Relaxed structures: Cd2STe

One point defect at a time was put into Cd2STe: S vacancy (site 3 of 4); Cd-on-Te antisite (site 2 of 4); Cu interstitial. The perfect cell has 48 atoms. Its lattice was held, and the atoms relaxed.

Cd2STe (R3m), relaxed in r2SCAN:
{"group": "R3m", "cell": {"a": 4.393, "c": 86.316}, "sites": [["Cd", "3a", 0, 0, 0.1199], ["Cd", "3a", 0, 0, 0.2574], ["Cd", "3a", 0, 0, 0.3698], ["Cd", "3a", 0, 0, 0.4992], ["Cd", "3a", 0, 0, 0.6281], ["Cd", "3a", 0, 0, 0.7491], ["Cd", "3a", 0, 0, 0.8783], ["Cd", "3a", 0, 0, 0.9989], ["S", "3a", 0, 0, 0.0284], ["S", "3a", 0, 0, 0.2868], ["S", "3a", 0, 0, 0.6576], ["S", "3a", 0, 0, 0.7785], ["Te", "3a", 0, 0, 0.1527], ["Te", "3a", 0, 0, 0.4026], ["Te", "3a", 0, 0, 0.5318], ["Te", "3a", 0, 0, 0.9109]]}

Cd2STe (R3m), relaxed in r2SCAN+D3(BJ):
{"group": "R3m", "cell": {"a": 4.367, "c": 85.837}, "sites": [["Cd", "3a", 0, 0, 0.0012], ["Cd", "3a", 0, 0, 0.1216], ["Cd", "3a", 0, 0, 0.2509], ["Cd", "3a", 0, 0, 0.3719], ["Cd", "3a", 0, 0, 0.5008], ["Cd", "3a", 0, 0, 0.6303], ["Cd", "3a", 0, 0, 0.7425], ["Cd", "3a", 0, 0, 0.8802], ["S", "3a", 0, 0, 0.2215], ["S", "3a", 0, 0, 0.3423], ["S", "3a", 0, 0, 0.7131], ["S", "3a", 0, 0, 0.9716], ["Te", "3a", 0, 0, 0.0891], ["Te", "3a", 0, 0, 0.4682], ["Te", "3a", 0, 0, 0.5974], ["Te", "3a", 0, 0, 0.8474]]}

A neutral S vacancy (site 3 of 4) in Cd2STe (R3m), 48-atom cell, relaxed in r2SCAN:
47
Lattice="-6.5899 3.8047 0 6.5899 3.8047 0 -2.1966 -1.2682 -28.7719" pbc="T T T"
S -4.485 2.469 -26.462
S -0.105 2.491 -26.462
S 4.29 2.477 -26.387
Cd -2.291 1.226 -25.686
Cd 2.079 1.2 -25.701
Cd -0.084 5.013 -25.686
Te 2.164 1.249 -22.852
Te -2.222 1.256 -22.84
Te -0.023 5.057 -22.84
Cd -0.023 -0.013 -21.671
Cd -2.223 3.797 -21.675
Cd 2.177 3.786 -21.675
S 0.013 0.008 -19.126
S -2.185 3.817 -19.127
S 2.213 3.809 -19.127
Cd -4.378 2.543 -18.387
Cd 0.013 2.547 -18.387
Cd 4.411 2.547 -18.368
Te -4.324 2.579 -15.539
Te 0.072 2.575 -15.539
Te 4.49 2.592 -15.516
Cd 2.286 1.32 -14.384
Cd -2.128 1.332 -14.345
Cd 0.09 5.1 -14.345
Te 2.347 1.355 -11.554
Te -2.076 1.422 -11.517
Te 0.193 5.101 -11.517
Cd 0.12 0.069 -10.476
Cd 2.415 3.85 -10.296
Cd -2.048 3.971 -10.296
Te 0.013 0.008 -7.658
Te 2.555 3.786 -7.456
Te -2.034 4.124 -7.456
Cd -4.264 2.644 -6.699
Cd 0.158 2.594 -6.699
Cd 4.692 2.709 -5.736
S -4.448 2.421 -4.12
S -0.128 2.547 -4.12
Cd -2.202 1.008 -3.605
Cd -0.228 5.198 -3.605
Cd 1.571 0.907 -3.285
S 4.271 4.946 -1.013
S -0.171 5.031 -1.013
S 2.066 1.193 -0.85
Cd -2.3 3.677 -0.26
Cd 2.035 3.779 -0.26
Cd 6.419 3.706 -0.149

A neutral S vacancy (site 3 of 4) in Cd2STe (R3m), 48-atom cell, relaxed in PBEsol:
47
Lattice="-6.5217 3.7653 0 6.5217 3.7653 0 -2.1739 -1.2551 -28.524" pbc="T T T"
S -4.438 2.445 -26.231
S -0.102 2.465 -26.231
S 4.247 2.452 -26.16
Cd -2.265 1.213 -25.466
Cd 2.06 1.19 -25.479
Cd -0.082 4.962 -25.466
Te 2.148 1.24 -22.655
Te -2.194 1.246 -22.645
Te -0.018 5.007 -22.645
Cd -0.018 -0.01 -21.481
Cd -2.194 3.761 -21.484
Cd 2.16 3.751 -21.484
S 0.014 0.008 -18.958
S -2.161 3.778 -18.957
S 2.192 3.77 -18.957
Cd -4.332 2.517 -18.23
Cd 0.014 2.521 -18.23
Cd 4.367 2.521 -18.21
Te 0.067 2.545 -15.404
Te -4.284 2.551 -15.404
Te 4.442 2.565 -15.379
Cd 2.259 1.304 -14.256
Cd -2.111 1.318 -14.215
Cd 0.086 5.043 -14.215
Te 2.315 1.336 -11.456
Te -2.061 1.417 -11.417
Te 0.196 5.037 -11.417
Cd 0.106 0.061 -10.39
Cd 2.396 3.802 -10.197
Cd -2.031 3.939 -10.197
Te -0.009 -0.005 -7.601
Te 2.551 3.737 -7.388
Te -2.009 4.106 -7.388
Cd -4.221 2.621 -6.66
Cd 0.159 2.565 -6.66
Cd 4.65 2.685 -5.653
S -4.405 2.392 -4.108
S -0.131 2.52 -4.108
Cd -2.186 1.012 -3.577
Cd -0.216 5.132 -3.577
Cd 1.54 0.889 -3.252
S 4.225 4.897 -1.01
S -0.168 4.975 -1.01
S 2.044 1.18 -0.84
Cd -2.275 3.639 -0.256
Cd 2.014 3.741 -0.256
Cd 6.352 3.667 -0.153

A neutral S vacancy (site 3 of 4) in Cd2STe (R3m), 48-atom cell, relaxed in r2SCAN+D3(BJ):
47
Lattice="-6.5512 3.7823 0 6.5512 3.7823 0 -2.1837 -1.2608 -28.6124" pbc="T T T"
S -4.455 2.455 -26.321
S -0.101 2.479 -26.321
S 4.27 2.465 -26.243
Cd 2.069 1.194 -25.572
Cd -2.273 1.221 -25.55
Cd -0.079 4.985 -25.55
Te -2.209 1.25 -22.72
Te 2.152 1.242 -22.737
Te -0.022 5.027 -22.72
Cd -0.022 -0.013 -21.552
Cd -2.211 3.776 -21.555
Cd 2.165 3.762 -21.555
S 0.012 0.007 -19.018
S -2.174 3.795 -19.018
S 2.199 3.785 -19.018
Cd -4.354 2.526 -18.288
Cd 0.011 2.531 -18.288
Cd 4.384 2.531 -18.267
Te -4.299 2.563 -15.456
Te 0.07 2.56 -15.456
Te 4.465 2.578 -15.43
Cd -2.117 1.325 -14.258
Cd 2.272 1.312 -14.304
Cd 0.089 5.069 -14.258
Te 2.333 1.347 -11.491
Te -2.066 1.417 -11.448
Te 0.195 5.067 -11.448
Cd 0.119 0.069 -10.412
Cd 2.403 3.824 -10.226
Cd -2.038 3.951 -10.226
Te -0.008 -0.005 -7.61
Te 2.534 3.756 -7.405
Te -2.031 4.099 -7.405
Cd -4.251 2.626 -6.652
Cd 0.149 2.57 -6.652
Cd 4.64 2.679 -5.689
S -4.418 2.399 -4.086
S -0.131 2.539 -4.086
Cd -2.186 0.976 -3.588
Cd -0.248 5.183 -3.588
Cd 1.592 0.919 -3.284
S 4.255 4.918 -1.01
S -0.164 5.008 -1.01
S 2.069 1.194 -0.851
Cd -2.277 3.656 -0.27
Cd 2.028 3.764 -0.27
Cd 6.397 3.693 -0.156

A neutral Cd-on-Te antisite (site 2 of 4) in Cd2STe (R3m), 48-atom cell, spin-polarized, relaxed in r2SCAN:
48
Lattice="-6.5899 3.8047 0 6.5899 3.8047 0 -2.1966 -1.2682 -28.7719" pbc="T T T"
S -4.394 2.536 -26.323
S 0 2.536 -26.323
S 4.393 2.536 -26.331
Cd -2.197 1.266 -25.663
Cd 2.198 1.269 -25.663
Cd -0.002 5.074 -25.663
Te -2.197 1.245 -22.824
Te 2.217 1.28 -22.824
Te -0.02 5.084 -22.824
Cd 0.027 0.015 -21.712
Cd -2.197 3.774 -21.712
Cd 2.17 3.82 -21.712
S 0.044 0.025 -19.166
S -2.196 3.754 -19.166
S 2.153 3.83 -19.166
Cd 4.393 2.536 -18.613
Cd -4.393 2.537 -18.487
Cd 0 2.537 -18.487
Cd 4.394 2.537 -15.849
Te -4.392 2.537 -15.569
Te 0.001 2.538 -15.569
Cd -2.195 1.18 -14.378
Cd 2.273 1.312 -14.378
Cd -0.075 5.119 -14.378
Te -2.196 1.273 -11.584
Te 2.194 1.266 -11.584
Te 0.004 5.071 -11.584
Cd -0.01 -0.006 -10.435
Cd -2.196 3.817 -10.434
Cd 2.208 3.799 -10.434
Te 0 0 -7.646
Te -2.197 3.804 -7.646
Te 2.196 3.805 -7.646
Cd -4.394 2.536 -6.506
Cd 0 2.536 -6.506
Cd 4.393 2.536 -6.505
S -4.394 2.536 -3.988
S -0.001 2.536 -3.988
S 4.393 2.536 -3.987
Cd -2.198 1.268 -3.309
Cd 2.197 1.268 -3.309
Cd 0 5.072 -3.309
S -2.198 1.269 -0.768
S 2.197 1.268 -0.768
S 0 5.072 -0.768
Cd -0.001 0 -0.107
Cd -2.197 3.804 -0.101
Cd 2.196 3.804 -0.101

A neutral Cd-on-Te antisite (site 2 of 4) in Cd2STe (R3m), 48-atom cell, spin-polarized, relaxed in PBEsol:
48
Lattice="-6.5217 3.7653 0 6.5217 3.7653 0 -2.1739 -1.2551 -28.524" pbc="T T T"
S -4.348 2.51 -26.092
S 0 2.51 -26.092
S 4.347 2.51 -26.101
Cd -2.174 1.253 -25.437
Cd 2.175 1.256 -25.437
Cd -0.002 5.021 -25.437
Te -2.173 1.231 -22.627
Te 2.195 1.267 -22.627
Te -0.021 5.033 -22.627
Cd 0.028 0.016 -21.514
Cd -2.173 3.734 -21.516
Cd 2.147 3.782 -21.516
S 0.041 0.024 -18.994
S -2.173 3.717 -18.996
S 2.133 3.79 -18.996
Cd 4.347 2.51 -18.465
Cd -4.347 2.51 -18.319
Cd 0 2.511 -18.319
Cd 4.347 2.51 -15.728
Te -4.342 2.51 -15.438
Te 0.002 2.515 -15.438
Cd -2.167 1.162 -14.254
Cd 2.252 1.3 -14.255
Cd -0.077 5.073 -14.254
Te -2.173 1.261 -11.489
Te 2.169 1.252 -11.49
Te 0.005 5.018 -11.489
Cd -0.012 -0.007 -10.345
Cd -2.174 3.78 -10.347
Cd 2.187 3.758 -10.347
Te -0.001 0 -7.585
Te -2.175 3.764 -7.587
Te 2.172 3.765 -7.587
Cd -4.349 2.509 -6.451
Cd -0.001 2.51 -6.451
Cd 4.346 2.509 -6.45
S -4.349 2.51 -3.956
S -0.001 2.509 -3.956
S 4.347 2.51 -3.954
Cd -2.176 1.255 -3.283
Cd 2.173 1.255 -3.283
Cd -0.001 5.019 -3.283
S -2.175 1.255 -0.762
S 2.174 1.255 -0.762
S -0.001 5.019 -0.762
Cd -0.001 0 -0.104
Cd -2.175 3.765 -0.097
Cd 2.173 3.765 -0.097

A neutral Cd-on-Te antisite (site 2 of 4) in Cd2STe (R3m), 48-atom cell, spin-polarized, relaxed in r2SCAN+D3(BJ):
48
Lattice="-6.5512 3.7823 0 6.5512 3.7823 0 -2.1837 -1.2608 -28.6124" pbc="T T T"
S -4.368 2.521 -26.174
S 0 2.521 -26.174
S 4.367 2.521 -26.184
Cd -2.184 1.259 -25.525
Cd 2.185 1.262 -25.525
Cd -0.002 5.044 -25.525
Te -2.184 1.234 -22.701
Te 2.207 1.274 -22.701
Te -0.023 5.057 -22.701
Cd 0.031 0.018 -21.588
Cd -2.184 3.746 -21.588
Cd 2.152 3.8 -21.588
S 0.044 0.026 -19.054
S -2.184 3.731 -19.054
S 2.139 3.808 -19.054
Cd 4.367 2.521 -18.543
Cd -4.367 2.522 -18.367
Cd 0 2.521 -18.367
Cd 4.368 2.522 -15.798
Te -4.365 2.521 -15.476
Te 0.001 2.523 -15.476
Cd -2.181 1.143 -14.305
Cd 2.286 1.32 -14.306
Cd -0.101 5.104 -14.305
Te -2.183 1.267 -11.526
Te 2.179 1.258 -11.527
Te 0.006 5.04 -11.526
Cd -0.013 -0.007 -10.377
Cd -2.183 3.798 -10.377
Cd 2.197 3.775 -10.377
Te 0 0 -7.604
Te -2.184 3.781 -7.603
Te 2.183 3.782 -7.603
Cd -4.368 2.521 -6.463
Cd 0 2.521 -6.463
Cd 4.367 2.521 -6.463
S -4.368 2.522 -3.956
S 0 2.521 -3.956
S 4.367 2.522 -3.955
Cd -2.185 1.261 -3.29
Cd 2.184 1.261 -3.29
Cd -0.001 5.042 -3.29
S -2.185 1.261 -0.759
S 2.184 1.261 -0.759
S 0 5.042 -0.759
Cd -0.001 0 -0.11
Cd -2.184 3.782 -0.102
Cd 2.183 3.782 -0.102

A neutral Cu interstitial in Cd2STe (R3m), 48-atom cell, relaxed in r2SCAN:
49
Lattice="-6.5899 3.8047 0 6.5899 3.8047 0 -2.1966 -1.2682 -28.7719" pbc="T T T"
S -4.448 2.511 -26.295
S -0.053 2.513 -26.294
S 4.338 2.513 -26.295
Cd -2.25 1.245 -25.665
Cd 2.142 1.243 -25.665
Cd -0.056 5.05 -25.664
Te 2.137 1.235 -22.795
Te -2.245 1.252 -22.796
Te -0.065 5.055 -22.794
Cd -0.06 -0.023 -21.684
Cd -2.255 3.784 -21.685
Cd 2.142 3.781 -21.736
S -0.071 -0.018 -19.125
S -2.267 3.79 -19.126
S 2.12 3.79 -19.099
Cd -0.124 2.49 -18.494
Cd -4.465 2.582 -18.493
Cd -2.214 6.294 -18.485
Cu 2.208 3.758 -16.775
Te -4.414 2.44 -15.61
Te 0.034 2.535 -15.612
Te 4.324 2.531 -15.594
Cd -2.17 1.263 -14.364
Cd -4.416 4.987 -14.362
Cd -0.052 5.057 -14.357
Te -2.23 1.24 -11.577
Te -4.426 5.046 -11.576
Te -0.032 5.044 -11.572
Cd -6.623 3.778 -10.418
Cd -2.231 3.775 -10.418
Cd 2.165 3.777 -10.409
Te -6.629 3.777 -7.631
Te -2.236 3.777 -7.631
Te 2.158 3.777 -7.617
Cd -4.433 2.512 -6.48
Cd -0.041 2.508 -6.48
Cd -2.234 6.312 -6.48
S -4.438 2.513 -3.962
S -0.046 2.51 -3.962
S -2.24 6.314 -3.962
Cd -2.243 1.242 -3.29
Cd 2.152 1.244 -3.289
Cd -0.043 5.046 -3.289
S -2.247 1.243 -0.741
S 2.147 1.244 -0.74
S -0.05 5.048 -0.74
Cd -2.247 3.78 -0.085
Cd 2.147 3.78 -0.084
Cd 6.539 3.78 -0.085

A neutral Cu interstitial in Cd2STe (R3m), 48-atom cell, relaxed in PBEsol:
49
Lattice="-6.5217 3.7653 0 6.5217 3.7653 0 -2.1739 -1.2551 -28.524" pbc="T T T"
S -4.406 2.484 -26.067
S -0.055 2.489 -26.066
S 4.287 2.489 -26.066
Cd -2.229 1.234 -25.438
Cd 2.116 1.229 -25.438
Cd -0.061 4.999 -25.436
Te -2.212 1.246 -22.604
Te -4.408 4.975 -22.603
Te -0.075 5.007 -22.601
Cd 2.121 3.741 -21.575
Cd -0.061 -0.024 -21.475
Cd -2.233 3.746 -21.475
S 2.093 3.751 -18.964
S -0.075 -0.019 -18.946
S -2.247 3.751 -18.946
Cd -4.422 2.541 -18.325
Cd -0.116 2.47 -18.329
Cd -2.207 6.235 -18.315
Cu 2.188 3.721 -16.664
Te -4.365 2.409 -15.473
Te 0.042 2.51 -15.478
Te 4.277 2.508 -15.456
Cd -2.143 1.252 -14.237
Cd -4.367 4.934 -14.237
Cd -0.049 5.004 -14.232
Te -2.198 1.229 -11.477
Te -4.375 4.99 -11.477
Te -0.027 4.993 -11.473
Cd -6.548 3.739 -10.324
Cd -2.201 3.737 -10.324
Cd 2.15 3.737 -10.326
Te -6.558 3.738 -7.567
Te -2.21 3.737 -7.567
Te 2.138 3.737 -7.561
Cd -4.385 2.483 -6.426
Cd -0.036 2.483 -6.425
Cd -2.21 6.247 -6.425
S -4.393 2.486 -3.93
S -0.046 2.484 -3.93
S -2.217 6.248 -3.929
Cd -2.22 1.229 -3.266
Cd 2.129 1.23 -3.264
Cd -0.044 4.994 -3.264
S -2.226 1.231 -0.737
S 2.121 1.231 -0.735
S -0.052 4.996 -0.735
Cd -2.227 3.741 -0.083
Cd 2.122 3.742 -0.082
Cd 6.468 3.742 -0.082

A neutral Cu interstitial in Cd2STe (R3m), 48-atom cell, relaxed in r2SCAN+D3(BJ):
49
Lattice="-6.5512 3.7823 0 6.5512 3.7823 0 -2.1837 -1.2608 -28.6124" pbc="T T T"
S -4.419 2.496 -26.147
S -0.05 2.499 -26.145
S 4.314 2.498 -26.146
Cd -2.234 1.238 -25.528
Cd 2.132 1.235 -25.527
Cd -0.053 5.02 -25.526
Te -2.227 1.246 -22.675
Te -4.423 5.008 -22.674
Te -0.063 5.025 -22.673
Cd -0.056 -0.024 -21.559
Cd -2.239 3.761 -21.56
Cd 2.133 3.758 -21.618
S -0.067 -0.017 -19.014
S -2.25 3.767 -19.015
S 2.113 3.768 -19.001
Cd -0.116 2.477 -18.401
Cd -4.435 2.562 -18.4
Cd -2.2 6.258 -18.391
Cu 2.186 3.736 -16.675
Te -4.39 2.438 -15.53
Te 0.021 2.514 -15.532
Te 4.306 2.51 -15.516
Cd -2.17 1.25 -14.287
Cd -4.392 4.968 -14.286
Cd -0.045 5.023 -14.281
Te -2.225 1.231 -11.518
Te -4.406 5.019 -11.517
Te -0.037 5.014 -11.513
Cd -6.59 3.757 -10.361
Cd -2.225 3.753 -10.361
Cd 2.146 3.755 -10.344
Te -6.591 3.755 -7.59
Te -2.224 3.755 -7.59
Te 2.144 3.755 -7.57
Cd -4.408 2.499 -6.436
Cd -0.044 2.492 -6.436
Cd -2.22 6.274 -6.436
S -4.412 2.498 -3.93
S -0.046 2.495 -3.93
S -2.226 6.277 -3.931
Cd -2.23 1.234 -3.271
Cd 2.14 1.237 -3.27
Cd -0.042 5.016 -3.27
S -2.232 1.236 -0.731
S 2.136 1.237 -0.73
S -0.048 5.018 -0.729
Cd -2.232 3.757 -0.086
Cd 2.136 3.758 -0.084
Cd 6.503 3.758 -0.085
